Relaxed structures: Ti3Al

In Ti3Al, every Al atom was replaced by Ga, In or Hf. Each began in the structure of Ti3Al, and the atoms and the lattice relaxed within its symmetry.

Ti3Ga (P63/mmc), relaxed in r2SCAN (VASP):
{"group": "P6_3/mmc", "cell": {"a": 5.687, "c": 4.62}, "sites": [["Ga", "2c", "1/3", "2/3", 0.25], ["Ti", "6h", 0.1706, 0.3412, 0.75]]}

Ti3Hf (P63/mmc), relaxed in LDA (Quantum ESPRESSO):
{"group": "P6_3/mmc", "cell": {"a": 5.884, "c": 4.621}, "sites": [["Hf", "2c", "1/3", "2/3", 0.25], ["Ti", "6h", 0.1611, 0.3222, 0.75]]}

Ti3Hf (P63/mmc), held on the lattice of Ti3Al, relaxed in r2SCAN (VASP):
{"group": "P6_3/mmc", "cell": {"a": 5.748, "c": 4.631}, "sites": [["Hf", "2c", "1/3", "2/3", 0.25], ["Ti", "6h", 0.1623, 0.3245, 0.75]]}

Ti3Hf (P63/mmc), held on the lattice of Ti3Al, relaxed in PBEsol (GPAW):
{"group": "P6_3/mmc", "cell": {"a": 5.688, "c": 4.606}, "sites": [["Hf", "2c", "1/3", "2/3", 0.25], ["Ti", "6h", 0.1622, 0.3244, 0.75]]}
